Relaxed structures: Li2TaNbO6

In Li2TaNbO6, every Ta atom was replaced by V, Sb or Bi. Each began in the structure of Li2TaNbO6, and the atoms and the lattice relaxed within its symmetry.

Li2VNbO6 (R3), relaxed in PBEsol (VASP):
{"group": "R3", "cell": {"a": 5.044, "c": 13.539}, "sites": [["Li", "3a", 0, 0, 0.2098], ["Li", "3a", 0, 0, 0.7179], ["Nb", "3a", 0, 0, 0.4947], ["O", "9b", 0.0172, 0.6322, 0.7661], ["O", "9b", 0.0535, 0.3391, 0.6029], ["V", "3a", 0, 0, 0.994]]}

Li2SbNbO6 (R3), relaxed in PBEsol (VASP):
{"group": "R3", "cell": {"a": 5.137, "c": 13.686}, "sites": [["Li", "3a", 0, 0, 0.2242], ["Li", "3a", 0, 0, 0.7167], ["Nb", "3a", 0, 0, 0.5033], ["O", "9b", 0.0092, 0.6307, 0.7625], ["O", "9b", 0.0125, 0.3779, 0.2626], ["Sb", "3a", 0, 0, 0.0043]]}

Li2VNbO6 (R3), held on the lattice of Li2TaNbO6, relaxed in PBEsol (VASP):
{"group": "R3", "cell": {"a": 5.138, "c": 13.794}, "sites": [["Li", "3a", 0, 0, 0.2067], ["Li", "3a", 0, 0, 0.7192], ["Nb", "3a", 0, 0, 0.4944], ["O", "9b", 0.0139, 0.6222, 0.7668], ["O", "9b", 0.0649, 0.3411, 0.6033], ["V", "3a", 0, 0, 0.9929]]}
